CdHgZn2S4 (Ama2)

CdHgZn2S4 was built from HgZnS2 (I-42d) by replacing 50% of the Hg by Cd in an ordered pattern, then rearranging the Zn and Cd atoms into a pattern of space group Ama2.

How was it computed?
VASP relaxed the cell in HSE06, with PBE PAW potentials (S, Zn, Cd, Hg), a 450 eV cutoff, Gaussian smearing of 0.02 eV, 25% exact exchange screened at 0.2 1/Å, and energies, forces and stresses corrected to twice the k-points along each axis by r2SCAN's change. A copy was also relaxed with r2SCAN (VASP).

Computing times, on virtual CPUs of a shared AMD EPYC server
Method | k-points | One run
HSE06 (VASP) | 2×2×2 | not given
r2SCAN (VASP) | 4×4×3 | not given
rSCAN (Quantum ESPRESSO) | 4×4×3 | 6.3 min on 8 CPUs
PBE0-1/3 (VASP) | 2×2×2 | not given
One run is the wall time to compute the 16-atom cell from scratch, at fixed geometry with those k-points, plus any analysis of its bands, orbitals and charges, which differs between methods. Semilocal runs correct the energies, forces and stresses of HSE06 (VASP) for a coarse k-mesh, and a single run's time leaves them out.

Spin-orbit coupling is left out of the properties listed below, though the crystal holds Hg. The formation energy's elemental references include the S8 molecule. The HSE06 k-mesh is coarse, which can put its gap about 0.1 eV off.

Where are the atoms?
The crystal is orthorhombic (Ama2). Its primitive cell in POSCAR format:
CdHgZn2S4
1.0
-2.8437 2.8437 5.6345
2.8437 -2.8437 5.6345
5.669 5.669 0
S Zn Cd Hg
8 4 2 2
Direct
0.3468 0.4013 0.2347
0.8714 0.8767 0.7347
0.8827 0.3792 0.5
0.3685 0.8697 0
0.8714 0.8767 0.2653
0.3468 0.4013 0.7653
0.8493 0.4126 0
0.3398 0.8984 0.5
0.9849 0.5149 0.25
0.4841 0.5152 0
0.9853 0.014 0.5
0.9849 0.5149 0.75
0.4868 0.0167 0.75
0.4868 0.0167 0.25
0.9805 0.0206 0
0.4907 0.5104 0.5

What is known of its stability?
At 0 K, the machine-learned potential PET-OMAD-S finds no imaginary vibration in a supercell of 64 atoms. In HSE06 another ordering, of space group C2, lies 13 meV/atom lower.

What does the calculation predict?
Method | Band gap (eV) | Formation energy (eV/atom) | Volume per atom (Å³) | Harmonic-mean electron mass (m_e)
HSE06 | 2.04 | −0.692 | 22.71 | n/a
r2SCAN | 1.38 | −0.718 | 22.47 | 0.147

In HSE06 the gap is direct in this ordered cell; the valence edge is mainly S p; the conduction edge is mainly S s, Zn s and Hg s. PBE0-1/3 typically makes a semiconductor's gap 1.1 eV too wide. The hybrid PBE0-1/3 in the program VASP disagrees on the band gap, giving 3.31 eV. LDA+U in the program Quantum ESPRESSO disagrees on the band gap, giving 0.74 eV.